Relaxed structures: BaSnO3

In BaSnO3, every Ba atom was replaced by Mg, Ca, Sr or Pb. Each began in the structure of BaSnO3, and the atoms and the lattice relaxed within its symmetry.

MgSnO3 (Pm-3m), unstable to distortion according to a learned potential, relaxed in PBEsol (VASP):
{"group": "Pm-3m", "cell": {"a": 3.989}, "sites": [["Mg", "1b", 0.5, 0.5, 0.5], ["O", "3d", 0, 0, 0.5], ["Sn", "1a", 0, 0, 0]]}

SrSnO3 (Pm-3m), held on the lattice of BaSnO3, relaxed in PBEsol (VASP):
{"group": "Pm-3m", "cell": {"a": 4.125}, "sites": [["O", "3d", 0, 0, 0.5], ["Sn", "1a", 0, 0, 0], ["Sr", "1b", 0.5, 0.5, 0.5]]}
